Relaxed structures: Ta2TiC3

Films of Ta2TiC3 with (001) faces were cut to different thicknesses. Each has the bulk's composition, and bare surfaces. Indices refer to the conventional cell of the ordered crystal (Immm). On the cubic axes of the simpler crystal in which Ti and Ta aren't told apart, (001) is of the type {110}. The in-plane lattice was held at the bulk's, and all atoms relaxed.

The (001) surface of Ta2TiC3 (Immm), 4.7 Å film, relaxed in r2SCAN (VASP):
6
Lattice="3.1298 0 0 0 4.4262 0 0 0 16.0851" pbc="T T F"
C 0 2.213 6.464
Ta 0 0 6.627
C 1.565 0 8.043
Ti 1.565 2.213 8.043
Ta 0 0 9.458
C 0 2.213 9.621

The (001) surface of Ta2TiC3 (Immm), 4.7 Å film, relaxed in PBEsol (Quantum ESPRESSO):
6
Lattice="3.1074 0 0 0 4.3977 0 0 0 16.0851" pbc="T T F"
C 0 2.199 6.48
Ta 0 0 6.623
C 1.554 0 8.043
Ti 1.554 2.199 8.043
Ta 0 0 9.462
C 0 2.199 9.605

The (001) surface of Ta2TiC3 (Immm), 9.3 Å film, relaxed in r2SCAN (VASP):
12
Lattice="3.1298 0 0 0 4.4262 0 0 0 20.7509" pbc="T T F"
C 0 2.213 6.469
Ta 0 0 6.605
C 1.565 0 7.994
Ti 1.565 2.213 7.955
Ta 0 0 9.574
C 0 2.213 9.575
C 1.565 0 11.176
Ta 1.565 2.213 11.177
Ti 0 0 12.796
C 0 2.213 12.756
Ta 1.565 2.213 14.146
C 1.565 0 14.282

The (001) surface of Ta2TiC3 (Immm), 9.3 Å film, relaxed in PBEsol (Quantum ESPRESSO):
12
Lattice="3.1074 0 0 0 4.3977 0 0 0 20.7509" pbc="T T F"
C 0 2.199 6.488
Ta 0 0 6.629
C 1.554 0 8.017
Ti 1.554 2.199 7.987
Ta 0 0 9.583
C 0 2.199 9.572
C 1.554 0 11.179
Ta 1.554 2.199 11.168
C 0 2.199 12.734
Ti 0 0 12.764
Ta 1.554 2.199 14.122
C 1.554 0 14.263

The (001) surface of Ta2TiC3 (Immm), 14.0 Å film, relaxed in r2SCAN (VASP):
18
Lattice="3.1298 0 0 0 4.4262 0 0 0 25.4167" pbc="T T F"
C 0 2.213 6.462
Ta 0 0 6.604
Ti 1.565 2.213 7.932
C 1.565 0 7.975
Ta 0 0 9.563
C 0 2.213 9.566
Ta 1.565 2.213 11.149
C 1.565 0 11.17
Ti 0 0 12.708
C 0 2.213 12.708
C 1.565 0 14.247
Ta 1.565 2.213 14.267
Ta 0 0 15.854
C 0 2.213 15.851
C 1.565 0 17.442
Ti 1.565 2.213 17.485
Ta 0 0 18.813
C 0 2.213 18.955

The (001) surface of Ta2TiC3 (Immm), 14.0 Å film, relaxed in PBEsol (Quantum ESPRESSO):
18
Lattice="3.1074 0 0 0 4.3977 0 0 0 25.4167" pbc="T T F"
C 0 2.199 6.493
Ta 0 0 6.645
C 1.554 0 8.017
Ti 1.554 2.199 7.985
Ta 0 0 9.591
C 0 2.199 9.578
C 1.554 0 11.186
Ta 1.554 2.199 11.159
Ti 0 0 12.708
C 0 2.199 12.708
C 1.554 0 14.231
Ta 1.554 2.199 14.258
Ta 0 0 15.826
C 0 2.199 15.839
C 1.554 0 17.4
Ti 1.554 2.199 17.432
Ta 0 0 18.772
C 0 2.199 18.924

The (001) surface of Ta2TiC3 (Immm), 18.7 Å film, relaxed in r2SCAN (VASP):
24
Lattice="3.1298 0 0 0 4.4262 0 0 0 30.0826" pbc="T T F"
C 0 2.213 6.452
Ta 0 0 6.593
Ti 1.565 2.213 7.915
C 1.565 0 7.964
Ta 0 0 9.551
C 0 2.213 9.557
Ta 1.565 2.213 11.14
C 1.565 0 11.156
Ti 0 0 12.694
C 0 2.213 12.692
C 1.565 0 14.235
Ta 1.565 2.213 14.245
Ta 0 0 15.838
C 0 2.213 15.848
C 1.565 0 17.39
Ti 1.565 2.213 17.388
Ta 0 0 18.943
C 0 2.213 18.926
C 1.565 0 20.526
Ta 1.565 2.213 20.532
C 0 2.213 22.119
Ti 0 0 22.167
Ta 1.565 2.213 23.49
C 1.565 0 23.631

The (001) surface of Ta2TiC3 (Immm), 18.7 Å film, relaxed in PBEsol (Quantum ESPRESSO):
24
Lattice="3.1074 0 0 0 4.3977 0 0 0 30.0826" pbc="T T F"
C 0 2.199 6.492
Ta 0 0 6.64
C 1.554 0 8.014
Ti 1.554 2.199 7.975
Ta 0 0 9.586
C 0 2.199 9.578
C 1.554 0 11.182
Ta 1.554 2.199 11.161
Ti 0 0 12.707
C 0 2.199 12.704
C 1.554 0 14.235
Ta 1.554 2.199 14.252
Ta 0 0 15.831
C 0 2.199 15.847
C 1.554 0 17.378
Ti 1.554 2.199 17.375
Ta 0 0 18.922
C 0 2.199 18.901
C 1.554 0 20.505
Ta 1.554 2.199 20.496
Ti 0 0 22.108
C 0 2.199 22.068
Ta 1.554 2.199 23.442
C 1.554 0 23.591
